K2V4O9 (C2/m)

The starting structure is that of K2Ti4O9 (C2/m), with Ti replaced by V.

VASP relaxed the atoms and the lattice in PBE+U, with PBE PAW potentials (O, K_sv, V_pv), a 520 eV cutoff, Gaussian smearing of 0.05 eV, U = 3.25 eV on V d and 6×6×2 k-points along the computed cell's own vectors. r2SCAN was run once at that geometry, with no U, from the same starting spins. The spins are collinear and spin–orbit coupling is left out, so no moment has an orbital part. An atom's moment is the part within a sphere round it, so the atoms' moments needn't add up to the cell's. In a test, such moments on V to Ni lay typically 0.2 to 0.4 μB from measured ordered moments. In a test, a search of spin orders like the one below ended with antiparallel spins for three in four known antiferromagnets, and with parallel ones for seven in eight ferromagnets.

Computing times, on virtual CPUs of a shared Intel Xeon server
Method | k-points | Work | Runs | Total CPU time
PBE+U (VASP) | 6×6×2 | 1 cell of 30 atoms, relaxed | 4 | 9.5 h
r2SCAN (VASP) | 6×6×2 | 1 cell of 30 atoms, fixed geometry | 1 | 3.8 h
A total includes any relaxation, mostly from another method's geometry, and further runs for band edges, spin states, other properties or references, whose cells and meshes can differ.

The PBE+U formation energy is against the pure elements, each relaxed by the same method but with no U on V. It includes the fitted corrections of Wang et al. (2021) that the Materials Project uses: −0.687 eV for each O and −1.700 eV for each V. In a test on known compounds, such values lay typically 0.05 eV per atom from measured enthalpies, and over 0.18 in one case of ten. It doesn't show whether the crystal is stable against other compounds.

The crystal is monoclinic (C2/m). Its 30-atom cell in extended XYZ format, in Å:
30
Lattice="0 -3.9044 0 -9.1813 1.9522 0.0094 3.4753 0 -11.3556" pbc="T T T"
O -2.601 -1.952 -7.917
O -3.105 0 -3.429
O -2.699 0 -9.723
O -3.007 -1.952 -1.623
O -4.22 0 -7.281
O -1.486 -1.952 -4.065
O -1.06 -1.952 -10.464
O -4.646 0 -0.882
O -4.812 -1.952 -9.31
O -0.894 0 -2.036
O -6.388 -1.952 -7.019
O 0.682 0 -4.327
O 1.104 0 -10.889
O -6.809 -1.952 -0.458
O -0.396 0 -8.442
O -5.31 -1.952 -2.904
O -1.56 0 -6.014
O -4.146 -1.952 -5.332
K 0.376 -1.952 -6.66
K -6.082 0 -4.687
K 2.459 -1.952 -9.61
K -8.165 0 -1.736
V -2.315 0 -7.581
V -3.391 -1.952 -3.765
V -3.167 -1.952 -9.925
V -2.539 0 -1.421
V -4.707 -1.952 -7.25
V -0.999 0 -4.096
V -0.676 0 -10.172
V -5.03 -1.952 -1.174

Spin moments in μB, in the same order of atoms:
PBE+U: 0.00 0.00 −0.02 −0.02 −0.02 −0.02 −0.02 −0.02 −0.07 −0.07 −0.09 −0.09 0.04 0.04 −0.07 −0.07 −0.09 −0.09 0.00 0.00 0.00 0.00 1.10 1.10 1.05 1.05 1.01 1.01 1.04 1.04
r2SCAN: 0.00 0.00 −0.01 −0.01 −0.01 −0.01 −0.02 −0.02 −0.08 −0.08 −0.10 −0.10 0.03 0.03 −0.08 −0.08 −0.11 −0.11 0.00 0.00 0.00 0.00 1.14 1.14 1.04 1.04 0.96 0.96 1.04 1.04

Net spin moment of the 30-atom cell: PBE+U gives 8.00 μB, r2SCAN gives 8.00 μB
Formation energy: PBE+U gives −2.446 eV/atom
Volume: PBE+U gives 13.56 Å³ per atom

In PBE+U the state given has parallel spins, and a gap at the computed k-points. Its spins started with sizes of 3 μB on V. The crystal was first relaxed from a start with parallel spins, and two other patterns of signs were then tried at that geometry. The first state is the one given. The nearest other had antiparallel spins that cancel, and lay within 1 meV per atom of V of it, above or below. So small a difference leaves the true order open. The relaxation kept the symmetry of the atoms and their starting spins. Any distortions of under 0.02 Å were then averaged out.